Relaxed structures: Pb2SeTe

In Pb2SeTe, a fraction x of the Pb atoms was replaced by Sn. Every composition used one cell of 8 atoms with 4 of these sites, and the atoms and the lattice relaxed.

Pb2SeTe (P4/mmm), relaxed in LDA (GPAW):
{"group": "P4/mmm", "cell": {"a": 4.391, "c": 6.199}, "sites": [["Pb", "1a", 0, 0, 0], ["Pb", "1d", 0.5, 0.5, 0.5], ["Se", "1b", 0, 0, 0.5], ["Te", "1c", 0.5, 0.5, 0]]}

SnPbSeTe (I-4m2), unstable to distortion according to a learned potential, relaxed in LDA (GPAW):
{"group": "I-4m2", "cell": {"a": 6.142, "c": 12.258}, "sites": [["Pb", "2b", 0, 0, 0.5], ["Pb", "2c", 0, 0.5, 0.25], ["Se", "4e", 0, 0, 0.2457], ["Sn", "2a", 0, 0, 0], ["Sn", "2d", 0, 0.5, 0.75], ["Te", "4f", 0, 0.5, 0.5031]]}

Sn2SeTe (P4/mmm), relaxed in LDA (GPAW):
{"group": "P4/mmm", "cell": {"a": 4.288, "c": 6.045}, "sites": [["Se", "1b", 0, 0, 0.5], ["Sn", "1a", 0, 0, 0], ["Sn", "1d", 0.5, 0.5, 0.5], ["Te", "1c", 0.5, 0.5, 0]]}
